Crystal record: Y2Ni3 (Cmce)

Y2Ni3 was derived from Sc2Ni3 (Cmce) by replacing Sc by Y.

Method
The geometry is from r2SCAN (our DFT code, 500 eV cutoff) under symmetry constraints. Values from the hybrid HSE06 (our DFT code), PBEsol (our DFT code) and the machine-learned potential SevenNet-0 follow a separate relaxation.

Computing times, on virtual CPUs of a shared AMD EPYC server
Method | k-points | One run
r2SCAN (our DFT code) | 7×7×4 | 68 s on 1 CPU
PBEsol (our DFT code) | 7×7×4 | 41 s on 1 CPU
OFR2 (VASP) | 7×7×4 | not given
r2SCAN+rVV10 (our DFT code) | 7×7×4 | 39 s on 1 CPU
HSE06 (our DFT code) | 7×7×4 | 55 s on 8 CPUs
SevenNet-0 | n/a | under 1 s on 1 CPU
One run is the wall time to compute the 10-atom cell from scratch, at fixed geometry with those k-points, plus any analysis of its bands, orbitals and charges, which differs between methods.

The properties listed below are for a state with no moment on Ni. HSE06 tends to make a metal's bands too wide and its moments too large, so a GGA is often nearer to measurement. The density of states is a broadened average over interpolated bands, and can be 20% or more from the value at the Fermi level itself.

Structure
The crystal is orthorhombic (Cmce). Its primitive cell in extended XYZ format, in Å:
10
Lattice="2.5407 -4.5347 0 2.5407 4.5347 0 0 0 7.5076" pbc="T T T"
Y 2.541 1.447 6.782
Y 2.541 -1.447 0.726
Y 2.541 3.087 3.028
Y 2.541 -3.087 4.48
Ni 2.541 0 3.754
Ni 0 0 0
Ni 1.27 -0.84 5.631
Ni 3.811 0.84 1.877
Ni 1.27 0.84 1.877
Ni 3.811 -0.84 5.631

Properties
Property | Method and value
Formation energy (eV/atom) | r2SCAN gives −0.375, HSE06 gives −0.376, PBEsol gives −0.416, SevenNet-0 gives −0.448
Volume per atom (Å³) | r2SCAN gives 17.30, HSE06 gives 17.34, PBEsol gives 16.85, SevenNet-0 gives 17.70
Bulk modulus (GPa) | r2SCAN gives 106, HSE06 gives 101, PBEsol gives 110, SevenNet-0 gives 100
Density of states at E_F (states/eV per atom) | r2SCAN gives 0.69, HSE06 gives 0.45, PBEsol gives 0.72
Shear modulus (GPa) | r2SCAN gives 27, HSE06 gives 27, PBEsol gives 30, SevenNet-0 gives 25
Debye temperature from elasticity (K) | r2SCAN gives 258, HSE06 gives 258, PBEsol gives 270, SevenNet-0 gives 251

It has no band gap in r2SCAN, and the states at the Fermi level are mainly Ni d and Y d. It has none in HSE06 either.

Stability
At 0 K, PBEsol finds no imaginary vibration at the zone centre.